Relaxed structures: ZrPtGa

In ZrPtGa, every Zr atom was replaced by Li, V, Mn or Ta. Each began in the structure of ZrPtGa, and the atoms and the lattice relaxed within its symmetry.

ZrPtGa (P63/mmc), relaxed in optB88-vdW (VASP):
{"group": "P6_3/mmc", "cell": {"a": 4.49, "c": 5.974}, "sites": [["Ga", "2d", "1/3", "2/3", 0.75], ["Pt", "2c", "1/3", "2/3", 0.25], ["Zr", "2a", 0, 0, 0]]}

ZrPtGa (P63/mmc), relaxed in r2SCAN+rVV10 (our DFT code):
{"group": "P6_3/mmc", "cell": {"a": 4.441, "c": 5.967}, "sites": [["Ga", "2d", "1/3", "2/3", 0.75], ["Pt", "2c", "1/3", "2/3", 0.25], ["Zr", "2a", 0, 0, 0]]}

ZrPtGa (P63/mmc), relaxed in MS0 (VASP):
{"group": "P6_3/mmc", "cell": {"a": 4.419, "c": 5.989}, "sites": [["Ga", "2d", "1/3", "2/3", 0.75], ["Pt", "2c", "1/3", "2/3", 0.25], ["Zr", "2a", 0, 0, 0]]}

LiPtGa (P63/mmc), unstable to distortion according to a learned potential, relaxed in r2SCAN (our DFT code):
{"group": "P6_3/mmc", "cell": {"a": 4.369, "c": 5.274}, "sites": [["Ga", "2d", "1/3", "2/3", 0.75], ["Li", "2a", 0, 0, 0], ["Pt", "2c", "1/3", "2/3", 0.25]]}

LiPtGa (P63/mmc), unstable to distortion according to a learned potential, relaxed in PBEsol (our DFT code):
{"group": "P6_3/mmc", "cell": {"a": 4.359, "c": 5.227}, "sites": [["Ga", "2d", "1/3", "2/3", 0.75], ["Li", "2a", 0, 0, 0], ["Pt", "2c", "1/3", "2/3", 0.25]]}

LiPtGa (P63/mmc), unstable to distortion according to a learned potential, relaxed in optB88-vdW (VASP):
{"group": "P6_3/mmc", "cell": {"a": 4.403, "c": 5.347}, "sites": [["Ga", "2d", "1/3", "2/3", 0.75], ["Li", "2a", 0, 0, 0], ["Pt", "2c", "1/3", "2/3", 0.25]]}

LiPtGa (P63/mmc), unstable to distortion according to a learned potential, relaxed in r2SCAN+rVV10 (our DFT code):
{"group": "P6_3/mmc", "cell": {"a": 4.355, "c": 5.246}, "sites": [["Ga", "2d", "1/3", "2/3", 0.75], ["Li", "2a", 0, 0, 0], ["Pt", "2c", "1/3", "2/3", 0.25]]}

LiPtGa (P63/mmc), unstable to distortion according to a learned potential, relaxed in MS0 (VASP):
{"group": "P6_3/mmc", "cell": {"a": 4.343, "c": 5.184}, "sites": [["Ga", "2d", "1/3", "2/3", 0.75], ["Li", "2a", 0, 0, 0], ["Pt", "2c", "1/3", "2/3", 0.25]]}

LiPtGa (P63/mmc), unstable to distortion according to a learned potential, relaxed in HSE06 (our DFT code):
{"group": "P6_3/mmc", "cell": {"a": 4.375, "c": 5.272}, "sites": [["Ga", "2d", "1/3", "2/3", 0.75], ["Li", "2a", 0, 0, 0], ["Pt", "2c", "1/3", "2/3", 0.25]]}

VPtGa (P63/mmc), not the ground state, relaxed in optB88-vdW (VASP) (doubtful):
{"group": "P6_3/mmc", "cell": {"a": 4.378, "c": 5.288}, "sites": [["Ga", "2d", "1/3", "2/3", 0.75], ["Pt", "2c", "1/3", "2/3", 0.25], ["V", "2a", 0, 0, 0]]}

VPtGa (P63/mmc), not the ground state, relaxed in MS0 (VASP) (doubtful):
{"group": "P6_3/mmc", "cell": {"a": 4.28, "c": 5.331}, "sites": [["Ga", "2d", "1/3", "2/3", 0.75], ["Pt", "2c", "1/3", "2/3", 0.25], ["V", "2a", 0, 0, 0]]}

VPtGa (P63/mmc), not the ground state, relaxed in HSE06 (our DFT code) (doubtful):
{"group": "P6_3/mmc", "cell": {"a": 4.296, "c": 5.396}, "sites": [["Ga", "2d", "1/3", "2/3", 0.75], ["Pt", "2c", "1/3", "2/3", 0.25], ["V", "2a", 0, 0, 0]]}

MnPtGa (P63/mmc), spin-polarized, relaxed in r2SCAN (our DFT code):
{"group": "P6_3/mmc", "cell": {"a": 4.319, "c": 5.611}, "sites": [["Ga", "2d", "1/3", "2/3", 0.75], ["Mn", "2a", 0, 0, 0], ["Pt", "2c", "1/3", "2/3", 0.25]]}

MnPtGa (P63/mmc), spin-polarized, relaxed in optB88-vdW (VASP):
{"group": "P6_3/mmc", "cell": {"a": 4.357, "c": 5.418}, "sites": [["Ga", "2d", "1/3", "2/3", 0.75], ["Mn", "2a", 0, 0, 0], ["Pt", "2c", "1/3", "2/3", 0.25]]}

MnPtGa (P63/mmc), spin-polarized, relaxed in r2SCAN+rVV10 (our DFT code):
{"group": "P6_3/mmc", "cell": {"a": 4.307, "c": 5.569}, "sites": [["Ga", "2d", "1/3", "2/3", 0.75], ["Mn", "2a", 0, 0, 0], ["Pt", "2c", "1/3", "2/3", 0.25]]}

MnPtGa (P63/mmc), spin-polarized, relaxed in MS0 (VASP):
{"group": "P6_3/mmc", "cell": {"a": 4.269, "c": 5.6}, "sites": [["Ga", "2d", "1/3", "2/3", 0.75], ["Mn", "2a", 0, 0, 0], ["Pt", "2c", "1/3", "2/3", 0.25]]}

MnPtGa (P63/mmc), spin-polarized, relaxed in HSE06 (our DFT code):
{"group": "P6_3/mmc", "cell": {"a": 4.36, "c": 5.604}, "sites": [["Ga", "2d", "1/3", "2/3", 0.75], ["Mn", "2a", 0, 0, 0], ["Pt", "2c", "1/3", "2/3", 0.25]]}

TaPtGa (P63/mmc), relaxed in PBEsol (our DFT code):
{"group": "P6_3/mmc", "cell": {"a": 4.387, "c": 5.579}, "sites": [["Ga", "2d", "1/3", "2/3", 0.75], ["Pt", "2c", "1/3", "2/3", 0.25], ["Ta", "2a", 0, 0, 0]]}

TaPtGa (P63/mmc), relaxed in optB88-vdW (VASP):
{"group": "P6_3/mmc", "cell": {"a": 4.439, "c": 5.641}, "sites": [["Ga", "2d", "1/3", "2/3", 0.75], ["Pt", "2c", "1/3", "2/3", 0.25], ["Ta", "2a", 0, 0, 0]]}

TaPtGa (P63/mmc), relaxed in r2SCAN+rVV10 (our DFT code):
{"group": "P6_3/mmc", "cell": {"a": 4.387, "c": 5.602}, "sites": [["Ga", "2d", "1/3", "2/3", 0.75], ["Pt", "2c", "1/3", "2/3", 0.25], ["Ta", "2a", 0, 0, 0]]}

TaPtGa (P63/mmc), relaxed in MS0 (VASP):
{"group": "P6_3/mmc", "cell": {"a": 4.37, "c": 5.575}, "sites": [["Ga", "2d", "1/3", "2/3", 0.75], ["Pt", "2c", "1/3", "2/3", 0.25], ["Ta", "2a", 0, 0, 0]]}

TaPtGa (P63/mmc), relaxed in HSE06 (our DFT code):
{"group": "P6_3/mmc", "cell": {"a": 4.399, "c": 5.628}, "sites": [["Ga", "2d", "1/3", "2/3", 0.75], ["Pt", "2c", "1/3", "2/3", 0.25], ["Ta", "2a", 0, 0, 0]]}

TaPtGa (P63/mmc), relaxed in LDA (SIESTA):
{"group": "P6_3/mmc", "cell": {"a": 4.364, "c": 5.528}, "sites": [["Ga", "2d", "1/3", "2/3", 0.75], ["Pt", "2c", "1/3", "2/3", 0.25], ["Ta", "2a", 0, 0, 0]]}

LiPtGa (P63/mmc), held on the lattice of ZrPtGa, relaxed in r2SCAN (our DFT code):
{"group": "P6_3/mmc", "cell": {"a": 4.451, "c": 6.004}, "sites": [["Ga", "2d", "1/3", "2/3", 0.75], ["Li", "2a", 0, 0, 0], ["Pt", "2c", "1/3", "2/3", 0.25]]}

LiPtGa (P63/mmc), held on the lattice of ZrPtGa, relaxed in PBEsol (our DFT code):
{"group": "P6_3/mmc", "cell": {"a": 4.438, "c": 5.902}, "sites": [["Ga", "2d", "1/3", "2/3", 0.75], ["Li", "2a", 0, 0, 0], ["Pt", "2c", "1/3", "2/3", 0.25]]}

LiPtGa (P63/mmc), held on the lattice of ZrPtGa, relaxed in optB88-vdW (VASP):
{"group": "P6_3/mmc", "cell": {"a": 4.49, "c": 5.975}, "sites": [["Ga", "2d", "1/3", "2/3", 0.75], ["Li", "2a", 0, 0, 0], ["Pt", "2c", "1/3", "2/3", 0.25]]}

LiPtGa (P63/mmc), held on the lattice of ZrPtGa, relaxed in r2SCAN+rVV10 (our DFT code):
{"group": "P6_3/mmc", "cell": {"a": 4.441, "c": 5.967}, "sites": [["Ga", "2d", "1/3", "2/3", 0.75], ["Li", "2a", 0, 0, 0], ["Pt", "2c", "1/3", "2/3", 0.25]]}

LiPtGa (P63/mmc), held on the lattice of ZrPtGa, relaxed in MS0 (VASP):
{"group": "P6_3/mmc", "cell": {"a": 4.419, "c": 5.988}, "sites": [["Ga", "2d", "1/3", "2/3", 0.75], ["Li", "2a", 0, 0, 0], ["Pt", "2c", "1/3", "2/3", 0.25]]}

LiPtGa (P63/mmc), held on the lattice of ZrPtGa, relaxed in HSE06 (our DFT code):
{"group": "P6_3/mmc", "cell": {"a": 4.446, "c": 6.01}, "sites": [["Ga", "2d", "1/3", "2/3", 0.75], ["Li", "2a", 0, 0, 0], ["Pt", "2c", "1/3", "2/3", 0.25]]}
